Trigonal KSbSeTe from first principles

KSbSeTe was built from KBiSeTe (R3m) by replacing Bi by Sb.

The geometry is from HSE06 (VASP, 450 eV cutoff) under symmetry constraints. Single-point runs followed with RPA@r2SCAN (VASP). Values from r2SCAN (VASP) and the machine-learned potential PET-MAD-S 1.6 follow a separate relaxation.

Computing times, on virtual CPUs of a shared Intel Xeon server
Method | k-points | One run
HSE06 (VASP) | 4×4×4 | 6.1 min on 2 CPUs
r2SCAN (VASP) | 8×8×8 | 2.6 min on 1 CPU
LAK (VASP) | 8×8×8 | 3.1 min on 1 CPU
MN12-SX (VASP) | 5×5×5 | 2.5 min on 16 CPUs
RPA@r2SCAN (VASP) | n/a | 43 min on 16 CPUs
PET-MAD-S 1.6 | n/a | under 1 s on 1 CPU
One run is the wall time to compute the 4-atom cell from scratch, at fixed geometry with those k-points, plus any analysis of its bands, orbitals and charges, which differs between methods. Semilocal runs correct the energies, forces and stresses of HSE06 (VASP) for a coarse k-mesh, and a single run's time leaves them out. The RPA's time for a cell covers about twenty starts of its program, on the primitive cell and several k-meshes, which count as one run.

Spin-orbit coupling is left out of the properties listed below, though the crystal holds Sb and Te. The RPA's numerical error is about 5 meV per atom in a crystal with a clear gap and 15 in one without, or at times three times that, so it doesn't resolve smaller differences. The HSE06 k-mesh is coarse, which can put its gap about 0.05 eV off.

The crystal is trigonal (R3m). Its primitive cell in extended XYZ format, in Å:
4
Lattice="-2.1585 3.7386 0 2.1585 3.7386 0 -2.1585 -1.2462 -8.0004" pbc="T T T"
K -2.158 3.739 -0.021
Se 0 2.492 -2.183
Te -2.158 3.739 -5.46
Sb 0 4.985 -3.707

K has 3 Se at 3.30 and 3 Te at 3.57 Å; Sb has 3 Se at 2.92 and 3 Te at 3.05 Å.

Property | Method and value
Band gap (eV) | HSE06 gives 1.30, r2SCAN gives 1.07
Formation energy (eV/atom) | HSE06 gives −0.641, r2SCAN gives −0.698, RPA@r2SCAN gives −0.657, PET-MAD-S 1.6 gives −0.705
Volume per atom (Å³) | HSE06 gives 32.28, r2SCAN gives 32.49, PET-MAD-S 1.6 gives 32.76
Bulk modulus (GPa) | PET-MAD-S 1.6 gives 29
Harmonic-mean electron mass (m_e) | r2SCAN gives 0.175

In HSE06 the gap is indirect.

At 0 K, PET-MAD-S 1.6 finds no imaginary vibration in a supercell of 16 atoms.